Magnetic moments of Pr12Mn5Bi (Immm)

The starting structure is that of Dy12Co5Bi (Immm), with Dy replaced by Pr, and Co replaced by Mn.

VASP relaxed the atoms and the lattice in PBE, with PBE PAW potentials (Mn_pv, Pr_3, Bi), a 520 eV cutoff, Gaussian smearing of 0.1 eV and 4×4×4 k-points along the computed cell's own vectors. The spins are collinear and spin–orbit coupling is left out, so no moment has an orbital part. An atom's moment is the part within a sphere round it, so the atoms' moments needn't add up to the cell's. In a test, such moments on V to Ni lay typically 0.2 to 0.4 μB from measured ordered moments. In a test, a search of spin orders like the one below ended with antiparallel spins for three in four known antiferromagnets, and with parallel ones for seven in eight ferromagnets.

Computing times, on virtual CPUs of a shared Intel Xeon server
Method | k-points | Work | Runs | Total CPU time
PBE (VASP) | 4×4×4 | 1 cell of 18 atoms, relaxed | 12 | 22 h
A total includes any relaxation, mostly from another method's geometry, and further runs for band edges, spin states, other properties or references, whose cells and meshes can differ.

The 4f electrons of Pr are frozen in the core, as in Pr³⁺, so no computed moment includes theirs. By Hund's rules the free ion has 3.2 μB, from spin and orbit together, and a crystal's field can lower that. The PBE formation energy is against the pure elements, each relaxed by the same method, and has no fitted corrections. In a test on known compounds, such values lay typically 0.05 eV per atom from measured enthalpies, and over 0.18 in one case of ten.

The crystal is orthorhombic (Immm). Its 18-atom cell in extended XYZ format, in Å:
18
Lattice="-5.0009 5.0465 5.2091 5.0009 -5.0465 5.2091 5.0009 5.0465 -5.2091" pbc="T T T"
Mn 0 6.316 0
Mn 0 3.777 0
Mn 5.001 0 1.036
Mn 0 5.047 4.173
Mn 0 0 0
Pr 2.174 3.158 5.209
Pr 2.827 1.888 0
Pr 7.175 1.888 0
Pr -2.174 3.158 5.209
Pr 1.985 5.047 1.998
Pr 3.016 0 3.211
Pr 3.016 0 7.207
Pr 1.985 5.047 -1.998
Pr 5.001 2.991 2.89
Pr 0 2.056 2.319
Pr 0 2.056 8.099
Pr 5.001 2.991 -2.89
Bi 0 0 5.209

Spin moments in μB, without the 4f electrons of Pr, in the same order of atoms:
PBE: 2.79 2.79 1.57 1.57 3.63 −0.14 −0.14 −0.14 −0.14 −0.13 −0.13 −0.13 −0.13 −0.14 −0.14 −0.14 −0.14 0.03

Net spin moment of the 18-atom cell, without the 4f electrons of Pr: PBE gives 9.83 μB
Formation energy: PBE gives 0.062 eV/atom
Volume: PBE gives 29.21 Å³ per atom

In PBE the state given has parallel spins, and no gap or one of under 0.1 eV. Its spins started with sizes of 4 μB on Mn. The crystal was first relaxed from a start with parallel spins, and two other patterns of signs were then tried at that geometry. The first state is the one given. The nearest other had antiparallel spins that don't cancel, with a net moment of 5.69 μB for this cell, and lay 25 meV per atom of Mn above it. An order that wasn't tried may lie lower. The relaxation kept the symmetry of the atoms and their starting spins. Any distortions of under 0.02 Å were then averaged out.

As the formation energy is positive, the crystal is unstable against its elements in this method.